Relaxed structures: Ti2O3

In Ti2O3, every Ti atom was replaced by Sc, Ga or In. Each began in the structure of Ti2O3, and the atoms and the lattice relaxed within its symmetry.

Sc2O3 (R-3c), relaxed in LDA:
{"group": "R-3c", "cell": {"a": 5.265, "c": 13.973}, "sites": [["O", "18e", 0, 0.2982, 0.25], ["Sc", "12c", 0, 0, 0.1438]]}

Ga2O3 (R-3c), relaxed in LDA:
{"group": "R-3c", "cell": {"a": 4.95, "c": 13.306}, "sites": [["Ga", "12c", 0, 0, 0.1442], ["O", "18e", 0, 0.3028, 0.25]]}

In2O3 (R-3c), relaxed in LDA:
{"group": "R-3c", "cell": {"a": 5.462, "c": 14.372}, "sites": [["In", "12c", 0, 0, 0.1423], ["O", "18e", 0, 0.2955, 0.25]]}

In2O3 (R-3c), held on the lattice of Ti2O3, relaxed in LDA:
{"group": "R-3c", "cell": {"a": 4.992, "c": 13.759}, "sites": [["In", "12c", 0, 0, 0.1409], ["O", "18e", 0, 0.2905, 0.75]]}
